Trigonal Tl4MnSnF12 from first principles

The starting structure is that of K2MnF6 (Fm-3m), with half of the Mn replaced by Sn and K replaced by Tl in one ordered arrangement.

We optimised the atoms and lattice with plane-wave r2SCAN in VASP, keeping the symmetry. For comparison we relaxed it with PBEsol (VASP) and the machine-learned potential MACE-MPA-0.

Computing times, on virtual CPUs of a shared Intel Xeon server
Method | k-points | One run
r2SCAN (VASP) | 4×4×4 | 6.5 min on 16 CPUs
PBEsol (VASP) | 4×4×4 | 3.6 min on 12 CPUs
MACE-MPA-0 | n/a | under 1 s on 1 CPU
One run is the wall time to compute the 18-atom cell from scratch, at fixed geometry with those k-points, plus any analysis of its bands, orbitals and charges, which differs between methods.

A machine-learned potential finds that this structure, once disturbed, distorts and gains at least 10 meV per atom. Spin-orbit coupling is left out of the properties listed below, though the crystal holds Tl. The formation energy's elemental references include antiferromagnetic fcc Mn. The spins were started parallel, and another order may lie lower.

Property | Method and value
Band gap (eV) | r2SCAN gives 2.81, PBEsol gives 2.11
Formation energy (eV/atom) | r2SCAN gives −2.448, PBEsol gives −2.191
Spin moment per atom (μB) | r2SCAN gives 0.17, PBEsol gives 0.17
Volume per atom (Å³) | r2SCAN gives 17.37, PBEsol gives 17.19, MACE-MPA-0 gives 19.83

In r2SCAN the conduction edge is mainly Mn d. mBJ in the program VASP has no result, as it failed a test of convergence.

At 0 K, MACE-MPA-0 finds it unstable, with imaginary vibration at the zone centre (down to 39i cm⁻¹).

data_Tl4MnSnF12
_symmetry_space_group_name_H-M 'R-3m'
_symmetry_Int_Tables_number 166
_cell_length_a 6.05
_cell_length_b 6.05
_cell_length_c 29.584
_cell_angle_alpha 90
_cell_angle_beta 90
_cell_angle_gamma 120
loop_
_atom_site_label
_atom_site_fract_x
_atom_site_fract_y
_atom_site_fract_z
F1 0.0499 0.525 0.1313
F2 0.3077 0.1539 0.0389
Mn1 0 0 0.5
Sn1 0 0 0
Tl1 0 0 0.3772
Tl2 0 0 0.1269